Relaxed structures: CoMoGe2

A uniaxial stress strained CoMoGe2 along [010]. Positive strain is tensile. The atoms and the rest of the lattice relaxed, so that the only stress is the imposed one.

CoMoGe2 (P21), -1% uniaxial strain along [010], relaxed in PBEsol (Quantum ESPRESSO):
{"group": "P2_1", "cell": {"a": 4.827, "b": 4.665, "c": 4.863, "beta": 90.31}, "sites": [["Co", "2a", 0.3839, 0.136, 0.3647], ["Ge", "2a", 0.0986, 0.8422, 0.6342], ["Ge", "2a", 0.4183, 0.6575, 0.1779], ["Mo", "2a", 0.1043, 0.3643, 0.8802]]}

CoMoGe2 (P21), +1% uniaxial strain along [010], relaxed in PBEsol (Quantum ESPRESSO):
{"group": "P2_1", "cell": {"a": 4.803, "b": 4.76, "c": 4.824, "beta": 90.24}, "sites": [["Co", "2a", 0.3839, 0.134, 0.3622], ["Ge", "2a", 0.0993, 0.8428, 0.6365], ["Ge", "2a", 0.418, 0.6573, 0.1765], ["Mo", "2a", 0.1051, 0.3658, 0.8771]]}

CoMoGe2 (P21), +2% uniaxial strain along [010], relaxed in PBEsol (Quantum ESPRESSO):
{"group": "P2_1", "cell": {"a": 4.791, "b": 4.807, "c": 4.807, "beta": 90.2}, "sites": [["Co", "2a", 0.3837, 0.1331, 0.3611], ["Ge", "2a", 0.0998, 0.8429, 0.6376], ["Ge", "2a", 0.4177, 0.6574, 0.1759], ["Mo", "2a", 0.1056, 0.3666, 0.8758]]}

CoMoGe2 (P21), +2% uniaxial strain along [010], other dimensions held, relaxed in PBEsol (Quantum ESPRESSO):
{"group": "P2_1", "cell": {"a": 4.816, "b": 4.807, "c": 4.843, "beta": 90.28}, "sites": [["Co", "2a", 0.3823, 0.1324, 0.3631], ["Ge", "2a", 0.0987, 0.8426, 0.6375], ["Ge", "2a", 0.4177, 0.6582, 0.1764], ["Mo", "2a", 0.106, 0.3667, 0.8772]]}
